Computed properties of Sc3In3AlN7 (Cm)

The starting structure is that of ScN (Fm-3m), with 1/7 of the Sc replaced by Al and 3/7 of the Sc replaced by In in one ordered arrangement.

How was it computed?
VASP relaxed the cell in r2SCAN, with PBE PAW potentials (N, Al, Sc_sv, In_d), a 520 eV cutoff, Gaussian smearing of 0.02 eV. That geometry also served for mBJ (VASP). A copy was also relaxed with PBEsol (Quantum ESPRESSO).

Computing times, on virtual CPUs of a shared server
Method | k-points | One run
r2SCAN (VASP) | 8×8×4 | not given
r2SCAN (GPAW) | 8×8×4 | 43 min on 8 CPUs
PBEsol (Quantum ESPRESSO) | 8×8×4 | not given
mBJ (VASP) | 8×8×4 | not given
One run is the wall time to compute the 14-atom cell from scratch, at fixed geometry with those k-points, plus any analysis of its bands, orbitals and charges, which differs between methods.

Where are the atoms?
The crystal is monoclinic (Cm). Its primitive cell in extended XYZ format, in Å:
14
Lattice="-3.1971 0 0 1.5986 6.9712 0.0009 0 -2.8867 -7.2642" pbc="T T T"
N -1.599 1.121 -4.662
N -1.599 5.463 -3.461
N 0 3.067 -2.565
N -1.599 0.281 -1.514
N -1.599 4.817 -0.695
N 0 -0.692 -6.827
N 0 3.703 -5.694
Al 0 5.132 -2.073
Sc -1.599 6.947 -0.04
Sc -1.599 3.364 -4.113
Sc -1.599 2.629 -1.055
In 0 1.527 -6.272
In -1.599 -1.082 -5.18
In 0 0.73 -3.059

What is known of its stability?
At 0 K, the machine-learned potential MACE-MPA-0 finds no imaginary vibration in a supercell of 56 atoms.

What does the calculation predict?
Band gap (eV): r2SCAN gives 1.73, mBJ gives 2.19, PBEsol gives 1.30
Formation energy (eV/atom): r2SCAN gives −1.056, PBEsol gives −0.958
Volume per atom (Å³): r2SCAN gives 11.56, PBEsol gives 11.36
Harmonic-mean electron mass (m_e): r2SCAN gives 0.515, mBJ gives 0.635

In r2SCAN the gap is nearly direct; the valence edge is mainly N p; the conduction edge is mainly Sc d.